Relaxed structures: LiH2N

One point defect at a time was put into LiH2N: H vacancy (site 1 of 2); Li vacancy (14-fold site); Li vacancy (4-fold site). The perfect cell has 32 atoms. Its lattice was held, and the atoms relaxed.

LiH2N (C2), relaxed in PBE (VASP):
{"group": "C2", "cell": {"a": 7.081, "b": 10.362, "c": 5.007, "beta": 135.0}, "sites": [["H", "4c", 0.0874, 0.3757, 0.9229], ["H", "4c", 0.1136, 0.1912, 0.3412], ["H", "4c", 0.1647, 0.6244, 0.2522], ["H", "4c", 0.2279, 0.8088, 0.1142], ["Li", "2a", 0, 0.9999, 0], ["Li", "2b", 0, 0.5069, 0.5], ["Li", "2b", 0, 0.75, 0.5], ["Li", "2b", 0, 0.9931, 0.5], ["N", "4c", 0.229, 0.8847, 0.9828], ["N", "4c", 0.2461, 0.1153, 0.475]]}

LiH2N (C2), relaxed in revPBE (SIESTA):
{"group": "C2", "cell": {"a": 7.302, "b": 10.702, "c": 5.163, "beta": 135.0}, "sites": [["H", "4c", 0.0957, 0.3766, 0.9324], ["H", "4c", 0.1186, 0.189, 0.345], ["H", "4c", 0.1633, 0.6234, 0.2588], ["H", "4c", 0.2263, 0.811, 0.1077], ["Li", "2a", 0, 0, 0], ["Li", "2b", 0, 0.5063, 0.5], ["Li", "2b", 0, 0.75, 0.5], ["Li", "2b", 0, 0.9936, 0.5], ["N", "4c", 0.225, 0.8863, 0.9782], ["N", "4c", 0.2467, 0.1137, 0.4718]]}

A neutral H vacancy (site 1 of 2) in LiH2N (C2), 32-atom cell, spin-polarized, relaxed in PBE (VASP):
31
Lattice="2.5035 2.5035 -5.1809 2.5035 2.5035 5.1809 5.0071 -5.0071 0" pbc="T T T"
H 8.122 -1.365 -3.157
H 1.907 1.413 -3.147
H 3.523 0.837 -2.074
H 6.32 -0.727 -2.003
H 7.038 -1.927 -1.19
N 6.197 -1.33 -1.18
N 3.945 1.278 -1.239
Li 4.974 -2.529 -0.059
Li 5.012 2.534 -0.084
Li 5.047 -0.064 -0.042
Li 0.019 0.008 0.024
Li 2.54 0.109 0.044
Li 7.524 -0.068 0.053
N 8.803 -1.158 1.212
N 3.775 -1.107 1.177
N 6.229 1.107 1.154
N 1.234 1.188 1.207
H 6.647 -2.879 1.291
H 3.26 -1.988 1.288
H 6.713 2.003 1.281
H 3.365 2.924 1.323
H 5.549 1.112 1.926
H 4.429 -1.129 1.971
Li 7.482 -0.024 2.6
Li 2.529 0.063 2.581
H 6.36 -1.966 3.218
H 3.683 1.972 3.2
H 5.423 -0.86 3.907
H 4.6 0.869 3.923
N 6.35 -1.292 3.994
N 3.68 1.319 3.995

A neutral H vacancy (site 1 of 2) in LiH2N (C2), 32-atom cell, spin-polarized, relaxed in revPBE (SIESTA):
31
Lattice="2.5816 2.5816 -5.3509 2.5816 2.5816 5.3509 5.1632 -5.1632 0" pbc="T T T"
H 8.385 -1.417 -3.294
H 1.959 1.442 -3.286
H 3.614 0.911 -2.096
H 6.488 -0.764 -2.042
N 4.09 1.318 -1.253
H 7.224 -1.964 -1.227
N 6.367 -1.368 -1.2
Li 5.129 -2.609 -0.054
Li 5.187 2.608 -0.078
Li 5.206 -0.065 -0.034
Li 0.022 0.005 0.023
Li 2.619 0.111 0.043
Li 7.762 -0.07 0.054
N 9.08 -1.18 1.23
N 3.89 -1.123 1.197
N 6.434 1.121 1.179
N 1.276 1.203 1.23
H 6.859 -3.012 1.334
H 3.353 -2.008 1.308
H 6.939 2.022 1.315
H 3.469 3.049 1.344
H 4.539 -1.168 2.014
H 5.759 1.141 1.974
Li 7.722 -0.033 2.688
Li 2.611 0.065 2.665
H 6.566 -2.007 3.347
H 3.78 2.013 3.329
H 5.638 -0.881 4.045
H 4.709 0.899 4.044
N 6.572 -1.333 4.143
N 3.78 1.36 4.142

A neutral Li vacancy (14-fold site) in LiH2N (C2), 32-atom cell, spin-polarized, relaxed in PBE (VASP):
31
Lattice="2.5035 2.5035 -5.1809 2.5035 2.5035 5.1809 5.0071 -5.0071 0" pbc="T T T"
H 5.752 0.431 -3.923
H 1.915 1.372 -3.176
H 3.46 3.447 -3.122
Li 5.007 -2.504 -2.586
H 4.203 0.982 -2.058
H 6.306 -0.677 -2.038
H 2.961 1.688 -1.341
H 7.083 -1.758 -1.16
N 6.188 -1.256 -1.197
N 3.817 1.166 -1.124
Li 5.007 -2.504 -0.078
Li 4.983 -4.958 -0.011
Li 5.032 -0.049 -0.011
Li 5.007 2.504 -0.019
Li 2.504 0 0.078
Li 7.511 0 0.065
N 6.193 -3.772 1.103
N 3.821 -1.235 1.103
N 8.793 -1.131 1.195
N 6.229 1.131 1.195
H 6.765 -2.935 1.257
H 6.678 2.049 1.286
H 3.336 2.958 1.286
H 5.595 1.131 2.005
H 4.051 -0.943 2.059
H 6.212 -1.827 3.143
H 3.308 1.521 3.123
H 4.549 0.816 3.84
N 6.329 -1.248 3.984
H 5.434 -0.745 4.021
N 3.694 1.338 4.057

A neutral Li vacancy (14-fold site) in LiH2N (C2), 32-atom cell, spin-polarized, relaxed in revPBE (SIESTA):
31
Lattice="2.5816 2.5816 -5.3509 2.5816 2.5816 5.3509 5.1632 -5.1632 0" pbc="T T T"
H 8.717 -1.571 -3.257
H 1.959 1.419 -3.311
Li 5.163 -2.582 -2.676
H 6.461 -0.692 -2.083
H 4.267 0.98 -2.076
H 3.095 1.784 -1.316
H 7.254 -1.802 -1.236
N 6.351 -1.283 -1.231
N 3.934 1.201 -1.113
Li 5.163 -2.582 -0.076
Li 5.136 -5.117 -0.008
Li 5.19 -0.046 -0.008
Li 5.163 2.582 -0.026
Li 2.582 0 0.09
Li 7.745 0 0.054
N 6.369 -3.891 1.114
N 3.958 -1.272 1.114
N 9.064 -1.143 1.216
N 6.425 1.143 1.216
H 7.006 -3.081 1.262
H 3.321 -2.082 1.262
H 6.903 2.063 1.318
H 3.423 3.101 1.318
H 5.786 1.163 2.04
H 4.191 -1.01 2.093
H 6.447 -1.89 3.268
H 3.478 1.601 3.275
H 4.65 0.798 4.035
N 6.557 -1.299 4.119
H 5.654 -0.779 4.115
N 3.811 1.381 4.238

A neutral Li vacancy (4-fold site) in LiH2N (C2), 32-atom cell, spin-polarized, relaxed in PBE (VASP):
{"group": "C2", "cell": {"a": 7.081, "b": 10.362, "c": 7.081, "beta": 90.0}, "sites": [["H", "4c", 0.0438, 0.3686, 0.874], ["H", "4c", 0.0578, 0.3044, 0.6682], ["H", "4c", 0.0606, 0.8496, 0.1379], ["H", "4c", 0.0612, 0.8603, 0.367], ["H", "4c", 0.1278, 0.1101, 0.5415], ["H", "4c", 0.1279, 0.6574, 0.0644], ["H", "4c", 0.1441, 0.1657, 0.9477], ["H", "4c", 0.1757, 0.6881, 0.44], ["Li", "2b", 0, 0.4955, 0.5], ["Li", "4c", 0.2426, 0.5114, 0.7597], ["Li", "4c", 0.2472, 0.4906, 0.235], ["Li", "4c", 0.2492, 0.2501, 0.2565], ["N", "4c", 0.0058, 0.3796, 0.2613], ["N", "4c", 0.0194, 0.8806, 0.7499], ["N", "4c", 0.2366, 0.6116, 0.5096], ["N", "4c", 0.2411, 0.624, 0.9878]]}

A neutral Li vacancy (4-fold site) in LiH2N (C2), 32-atom cell, spin-polarized, relaxed in revPBE (SIESTA):
{"group": "C2", "cell": {"a": 7.302, "b": 10.702, "c": 7.302, "beta": 90.0}, "sites": [["H", "4c", 0.0363, 0.3725, 0.8717], ["H", "4c", 0.0526, 0.3074, 0.6724], ["H", "4c", 0.0541, 0.854, 0.362], ["H", "4c", 0.0549, 0.8456, 0.1385], ["H", "4c", 0.1281, 0.1082, 0.5344], ["H", "4c", 0.1303, 0.6574, 0.0571], ["H", "4c", 0.1472, 0.1681, 0.9525], ["H", "4c", 0.184, 0.6879, 0.4447], ["Li", "2b", 0, 0.4977, 0.5], ["Li", "4c", 0.2455, 0.5099, 0.7614], ["Li", "4c", 0.248, 0.2503, 0.2572], ["Li", "4c", 0.2492, 0.9919, 0.7659], ["N", "4c", 0.0093, 0.3834, 0.2628], ["N", "4c", 0.0209, 0.8814, 0.7526], ["N", "4c", 0.2373, 0.6103, 0.5128], ["N", "4c", 0.2428, 0.6227, 0.9853]]}
